Relaxed structures: AgInSeTe

Films of AgInSeTe with (11-20) faces were cut to different thicknesses. Each has the bulk's composition, and bare surfaces. Indices refer to the conventional cell of the ordered crystal (R3m). The in-plane lattice was held at the bulk's, and all atoms relaxed.

The (11-20) surface of AgInSeTe (R3m), 4.4 Å film, relaxed in r2SCAN:
8
Lattice="7.6532 0.0119 0 -2.637 7.3027 0 0 0 15.2232" pbc="T T F"
Te 6.29 1.277 5.898
Se 1.137 4.66 6.794
In 1.723 7.147 7.162
Ag 6.264 3.489 7.446
Ag 4.946 7.14 7.777
In 3.041 3.495 8.061
Se 2.456 1.009 8.429
Te 4.971 4.928 9.326

The (11-20) surface of AgInSeTe (R3m), 4.4 Å film, relaxed in PBEsol:
8
Lattice="7.5579 -0.0002 0 -2.6157 7.2436 0 0 0 15.2232" pbc="T T F"
Te 6.21 1.299 5.927
Se 1.093 4.57 6.776
In 1.712 7.042 7.193
Ag 6.181 3.493 7.443
Ag 4.873 7.115 7.78
In 3.02 3.42 8.031
Se 2.401 0.948 8.447
Te 4.902 4.921 9.296

The (11-20) surface of AgInSeTe (R3m), 6.7 Å film, relaxed in r2SCAN:
12
Lattice="7.6532 0.0119 0 -2.637 7.3027 0 0 0 17.4464" pbc="T T F"
Te 6.418 0.994 5.994
Se 1.26 4.542 6.607
In 1.616 7.058 6.993
Ag -1.101 3.385 7.2
Ag 6.913 0.675 8.723
Se 2.551 0.956 8.723
In 2.662 3.749 8.723
Te 5.058 5.053 8.723
Ag -1.101 3.385 10.247
In 1.616 7.058 10.454
Se 1.26 4.542 10.839
Te 6.418 0.994 11.452

The (11-20) surface of AgInSeTe (R3m), 6.7 Å film, relaxed in PBEsol:
12
Lattice="7.5579 -0.0002 0 -2.6157 7.2436 0 0 0 17.4464" pbc="T T F"
Te 6.36 0.978 6.051
Se 1.225 4.501 6.596
In 1.564 7.011 7.045
Ag -1.053 3.362 7.217
Ag 6.87 0.612 8.723
Se 2.412 0.949 8.723
In 2.6 3.716 8.723
Te 5.013 4.991 8.723
Ag -1.053 3.362 10.23
In 1.564 7.011 10.401
Se 1.225 4.501 10.851
Te 6.36 0.978 11.396

The (11-20) surface of AgInSeTe (R3m), 8.9 Å film, relaxed in r2SCAN:
16
Lattice="7.6532 0.0119 0 -2.637 7.3027 0 0 0 19.6696" pbc="T T F"
Te 6.367 1.01 5.724
Se 1.221 4.625 6.791
In 1.756 7.147 7.143
Ag -1.119 3.218 7.236
Ag 7.242 0.313 8.26
Se 2.548 0.953 8.71
In 2.657 3.708 8.728
Te 5.141 4.856 8.893
Te 6.459 1.205 10.777
In 3.975 0.056 10.941
Se 1.229 4.604 10.96
Ag 5.923 3.965 11.41
Ag -2.438 6.87 12.433
In 3.075 3.495 12.527
Se 2.539 0.974 12.878
Te 5.048 4.661 13.945

The (11-20) surface of AgInSeTe (R3m), 8.9 Å film, relaxed in PBEsol:
16
Lattice="7.5579 -0.0002 0 -2.6157 7.2436 0 0 0 19.6696" pbc="T T F"
Te 6.331 1.04 5.806
Se 1.184 4.58 6.785
In 1.756 7.087 7.219
Ag -1.077 3.252 7.277
Ag 7.209 0.262 8.28
Se 2.432 0.906 8.712
In 2.566 3.643 8.748
Te 5.049 4.795 8.929
Te 6.357 1.173 10.741
In 3.873 0.021 10.922
Se 1.124 4.528 10.957
Ag 5.901 3.884 11.389
Ag -2.385 6.873 12.393
In 3.064 3.466 12.451
Se 2.492 0.958 12.885
Te 5.023 4.662 13.863
